Relaxed structures: Cd5STe4

Films of Cd5STe4 with (100) faces were cut to different thicknesses. Each has the bulk's composition, and bare surfaces. Indices refer to the conventional cell of the ordered crystal (Imm2). On the cubic axes of the simpler crystal in which S and Te aren't told apart, (100) is of the type {110}. The in-plane lattice was held at the bulk's, and all atoms relaxed.

Cd5STe4 (Imm2), relaxed in HSE06:
{"group": "Imm2", "cell": {"a": 4.543, "b": 22.777, "c": 6.402}, "sites": [["Cd", "2b", 0, 0.5, 0.9605], ["Cd", "4d", 0, 0.09, 0.0101], ["Cd", "4d", 0, 0.2993, 0.0113], ["S", "2a", 0, 0, 0.2515], ["Te", "4d", 0, 0.1955, 0.2504], ["Te", "4d", 0, 0.4047, 0.2472]]}

The (100) surface of Cd5STe4 (Imm2), 4.5 Å film, relaxed in HSE06:
20
Lattice="6.4021 0 0 0 22.7772 0 0 0 15.2496" pbc="T T F"
Te 1.845 2.314 6.013
Te 1.845 20.463 6.013
Te 1.825 6.97 6.251
Te 1.825 15.807 6.251
S 1.858 11.389 6.844
Cd 3.053 0 6.98
Cd 2.954 4.594 7.184
Cd 2.954 18.184 7.184
Cd 2.924 9.224 7.482
Cd 2.924 13.553 7.482
Cd 6.125 2.165 7.768
Cd 6.125 20.613 7.768
Cd 6.155 6.795 8.065
Cd 6.155 15.982 8.065
Cd 6.254 11.389 8.269
S 5.059 0 8.406
Te 5.026 4.419 8.998
Te 5.026 18.358 8.998
Te 5.046 9.075 9.237
Te 5.046 13.702 9.237

The (100) surface of Cd5STe4 (Imm2), 4.5 Å film, relaxed in PBEsol:
20
Lattice="6.326 0 0 0 22.5234 0 0 0 15.2496" pbc="T T F"
Te 1.827 2.284 6.028
Te 1.827 20.24 6.028
Te 1.805 6.891 6.237
Te 1.805 15.633 6.237
S 1.835 11.262 6.783
Cd 3.021 0 7.026
Cd 2.916 4.546 7.208
Cd 2.916 17.977 7.208
Cd 2.886 9.124 7.478
Cd 2.886 13.399 7.478
Cd 6.049 2.137 7.772
Cd 6.049 20.386 7.772
Cd 6.079 6.716 8.042
Cd 6.079 15.808 8.042
Cd 6.184 11.262 8.223
S 4.998 0 8.466
Te 4.968 4.371 9.012
Te 4.968 18.153 9.012
Te 4.99 8.978 9.222
Te 4.99 13.545 9.222

The (100) surface of Cd5STe4 (Imm2), 4.5 Å film, relaxed in r2SCAN:
20
Lattice="6.3881 0 0 0 22.7658 0 0 0 15.2496" pbc="T T F"
Te 1.847 2.311 6.018
Te 1.847 20.455 6.018
Te 1.827 6.964 6.237
Te 1.827 15.801 6.237
S 1.858 11.383 6.815
Cd 3.042 0 7.011
Cd 2.943 4.593 7.203
Cd 2.943 18.173 7.203
Cd 2.911 9.218 7.484
Cd 2.911 13.548 7.484
Cd 6.105 2.165 7.766
Cd 6.105 20.601 7.766
Cd 6.137 6.79 8.047
Cd 6.137 15.976 8.047
Cd 6.236 11.383 8.239
S 5.052 0 8.435
Te 5.021 4.419 9.013
Te 5.021 18.347 9.013
Te 5.041 9.072 9.232
Te 5.041 13.694 9.232

The (100) surface of Cd5STe4 (Imm2), 6.7 Å film, relaxed in HSE06:
30
Lattice="6.4021 0 0 0 22.7772 0 0 0 17.4993" pbc="T T F"
Te 1.561 6.915 6.223
Te 1.561 15.862 6.223
Te 1.653 2.195 6.289
Te 1.653 20.582 6.289
S 1.669 11.389 6.565
Cd 2.909 4.593 6.897
Cd 2.876 9.253 6.916
Cd 2.876 13.525 6.916
Cd 2.909 18.184 6.897
Cd 3.184 0 7.026
S 5.036 0 8.75
Cd 0.222 2.098 8.75
Te 5.003 4.493 8.75
Cd 0.254 6.83 8.75
Te 4.986 9.152 8.75
Cd 0.357 11.389 8.75
Te 4.986 13.625 8.75
Cd 0.254 15.948 8.75
Te 5.003 18.285 8.75
Cd 0.222 20.68 8.75
Cd 3.184 0 10.473
Cd 2.909 4.593 10.602
Cd 2.876 9.253 10.584
Cd 2.876 13.525 10.584
Cd 2.909 18.184 10.602
S 1.669 11.389 10.934
Te 1.653 2.195 11.21
Te 1.653 20.582 11.21
Te 1.561 6.915 11.276
Te 1.561 15.862 11.276

The (100) surface of Cd5STe4 (Imm2), 6.7 Å film, relaxed in PBEsol:
30
Lattice="6.326 0 0 0 22.5234 0 0 0 17.4993" pbc="T T F"
Te 1.531 6.842 6.232
Te 1.531 15.682 6.232
Te 1.624 2.17 6.297
Te 1.624 20.353 6.297
S 1.63 11.262 6.557
Cd 2.859 4.546 6.954
Cd 2.829 9.151 6.973
Cd 2.829 13.373 6.973
Cd 2.859 17.978 6.954
Cd 3.134 0 7.078
S 5 0 8.75
Cd 0.246 2.067 8.75
Te 4.967 4.434 8.75
Cd 0.279 6.744 8.75
Te 4.951 9.046 8.75
Cd 0.379 11.262 8.75
Te 4.951 13.478 8.75
Cd 0.279 15.779 8.75
Te 4.967 18.089 8.75
Cd 0.246 20.456 8.75
Cd 3.134 0 10.421
Cd 2.859 4.546 10.545
Cd 2.829 9.151 10.527
Cd 2.829 13.373 10.527
Cd 2.859 17.978 10.545
S 1.63 11.262 10.942
Te 1.624 2.17 11.202
Te 1.624 20.353 11.202
Te 1.531 6.842 11.268
Te 1.531 15.682 11.268

The (100) surface of Cd5STe4 (Imm2), 6.7 Å film, relaxed in r2SCAN:
30
Lattice="6.3881 0 0 0 22.7658 0 0 0 17.4993" pbc="T T F"
Te 1.554 6.912 6.214
Te 1.554 15.853 6.214
Te 1.648 2.194 6.281
Te 1.648 20.571 6.281
S 1.657 11.383 6.555
Cd 2.891 4.593 6.922
Cd 2.857 9.247 6.94
Cd 2.857 13.519 6.94
Cd 2.891 18.173 6.922
Cd 3.17 0 7.046
S 5.038 0 8.75
Cd 0.238 2.091 8.75
Te 5.005 4.485 8.75
Cd 0.273 6.821 8.75
Te 4.986 9.144 8.75
Cd 0.366 11.383 8.75
Te 4.986 13.622 8.75
Cd 0.273 15.945 8.75
Te 5.005 18.281 8.75
Cd 0.238 20.675 8.75
Cd 3.17 0 10.453
Cd 2.891 4.593 10.577
Cd 2.857 9.247 10.559
Cd 2.857 13.519 10.559
Cd 2.891 18.173 10.577
S 1.657 11.383 10.944
Te 1.648 2.194 11.218
Te 1.648 20.571 11.218
Te 1.554 6.912 11.285
Te 1.554 15.853 11.285

The (100) surface of Cd5STe4 (Imm2), 9.0 Å film, relaxed in HSE06:
40
Lattice="6.4021 0 0 0 22.7772 0 0 0 19.7489" pbc="T T F"
Te 1.658 2.205 6.154
Te 1.597 6.957 6.158
Te 1.597 15.82 6.158
Te 1.658 20.573 6.154
S 1.679 11.389 6.677
Cd 2.821 4.597 6.965
Cd 2.821 18.18 6.965
Cd 3.072 0 7.103
Cd 2.859 9.245 7.097
Cd 2.859 13.532 7.097
Cd 0.06 2.104 8.461
Cd 0.13 6.83 8.549
Cd 0.13 15.947 8.549
Cd 0.06 20.674 8.461
S 4.962 0 8.748
Te 4.923 4.497 8.787
Cd 0.318 11.389 8.779
Te 4.923 18.28 8.787
Te 4.945 9.166 8.928
Te 4.945 13.611 8.928
Te 1.744 2.223 10.821
Te 1.744 20.554 10.821
Cd 3.519 0 10.969
Te 1.722 6.891 10.962
S 1.761 11.389 11.001
Te 1.722 15.886 10.962
Cd 3.331 4.558 11.2
Cd 3.331 18.219 11.2
Cd 3.261 9.285 11.288
Cd 3.261 13.492 11.288
Cd 6.273 11.389 12.646
Cd 6.06 2.143 12.652
Cd 6.06 20.634 12.652
Cd 6.022 6.791 12.784
Cd 6.022 15.986 12.784
S 4.88 0 13.072
Te 4.798 4.432 13.591
Te 4.859 9.184 13.595
Te 4.859 13.593 13.595
Te 4.798 18.346 13.591

The (100) surface of Cd5STe4 (Imm2), 9.0 Å film, relaxed in PBEsol:
40
Lattice="6.326 0 0 0 22.5234 0 0 0 19.7489" pbc="T T F"
Te 1.635 2.178 6.176
Te 1.575 6.885 6.174
Te 1.575 15.638 6.174
Te 1.635 20.345 6.176
S 1.642 11.262 6.673
Cd 2.765 4.55 7.032
Cd 2.765 17.973 7.032
Cd 3.017 0 7.174
Cd 2.81 9.144 7.164
Cd 2.81 13.379 7.164
Cd 0.071 2.077 8.473
Cd 0.071 20.447 8.473
Cd 0.143 6.746 8.553
Cd 0.143 15.778 8.553
S 4.915 0 8.777
Te 4.873 4.442 8.812
Cd 0.328 11.262 8.785
Te 4.873 18.081 8.812
Te 4.9 9.059 8.951
Te 4.9 13.464 8.951
Te 1.737 2.202 10.798
Te 1.737 20.321 10.798
Te 1.71 6.82 10.937
Te 1.71 15.704 10.937
Cd 3.491 0 10.964
S 1.752 11.262 10.972
Cd 3.306 4.516 11.196
Cd 3.306 18.007 11.196
Cd 3.234 9.185 11.276
Cd 3.234 13.338 11.276
Cd 5.973 2.117 12.585
Cd 6.18 11.262 12.575
Cd 5.973 20.406 12.585
Cd 5.928 6.712 12.717
Cd 5.928 15.812 12.717
S 4.805 0 13.076
Te 4.738 4.376 13.575
Te 4.798 9.083 13.573
Te 4.798 13.44 13.573
Te 4.738 18.147 13.575

The (100) surface of Cd5STe4 (Imm2), 9.0 Å film, relaxed in r2SCAN:
40
Lattice="6.3881 0 0 0 22.7658 0 0 0 19.7489" pbc="T T F"
Te 1.655 2.203 6.147
Te 1.593 6.955 6.147
Te 1.593 15.811 6.147
Te 1.655 20.562 6.147
S 1.669 11.383 6.662
Cd 2.795 4.597 6.994
Cd 2.795 18.169 6.994
Cd 3.051 0 7.132
Cd 2.837 9.239 7.124
Cd 2.837 13.527 7.124
Cd 0.069 2.099 8.459
Cd 0.141 6.824 8.543
Cd 0.141 15.942 8.543
Cd 0.069 20.667 8.459
S 4.958 0 8.759
Te 4.92 4.493 8.792
Cd 0.327 11.383 8.777
Te 4.92 18.273 8.792
Te 4.942 9.16 8.932
Te 4.942 13.605 8.932
Te 1.748 2.223 10.817
Te 1.748 20.543 10.817
Cd 3.521 0 10.972
Te 1.726 6.89 10.957
S 1.764 11.383 10.99
Te 1.726 15.876 10.957
Cd 3.335 4.559 11.206
Cd 3.335 18.207 11.206
Cd 3.263 9.284 11.29
Cd 3.263 13.482 11.29
Cd 6.031 2.144 12.625
Cd 6.245 11.383 12.617
Cd 6.031 20.622 12.625
Cd 5.99 6.786 12.755
Cd 5.99 15.98 12.755
S 4.864 0 13.087
Te 4.787 4.428 13.602
Te 4.849 9.18 13.602
Te 4.849 13.586 13.602
Te 4.787 18.338 13.602
